Computed properties of Sr2Ni2SiGe (Pmm2)

The starting structure is that of SrNiSi (P-6m2), with half of the Si replaced by Ge in one ordered arrangement.

PBEsol: plane-wave DFT, gave the structure
PET-OMat-S: machine-learned potential, relaxed for itself

Computing times, on virtual CPUs of a shared Intel Xeon (Granite Rapids) server
Method | k-points | One run
PBEsol | 9×8×5 | 59 s on 1 CPU
r2SCAN | 9×8×5 | 2.7 min on 1 CPU
PET-OMat-S | n/a | under 1 s on 1 CPU
One run is the wall time to compute the 6-atom cell from scratch, at fixed geometry with those k-points, plus any analysis of its bands, orbitals and charges, which differs between methods.

The density of states is a broadened average over interpolated bands, and can be 20% or more from the value at the Fermi level itself. The properties listed below are for a state with no moment on Ni. The k-mesh alone can make changes of about 3% in the density of states, so its trend here is hardly resolved.

The crystal is orthorhombic (Pmm2). Its primitive cell in fractional coordinates:
a, b, c = 3.997, 4.616, 6.929 Å; α, β, γ = 90°, 90°, 90°
Si 0 0.5 0.669
Ni 0.5 0.5 0.8245
Ni 0 0.5 0.3427
Ge 0.5 0.5 0.1642
Sr 0 0 0.9994
Sr 0.5 0 0.5001

At 0 K, PET-OMat-S finds no imaginary vibration in a supercell of 24 atoms.

Method | Formation energy (eV/atom) | Bulk modulus (GPa) | Density of states within 0.4 eV of E_F (states/eV per atom)
PBEsol | −0.436 | n/a | 0.81
PET-OMat-S | −0.436 | 62 | n/a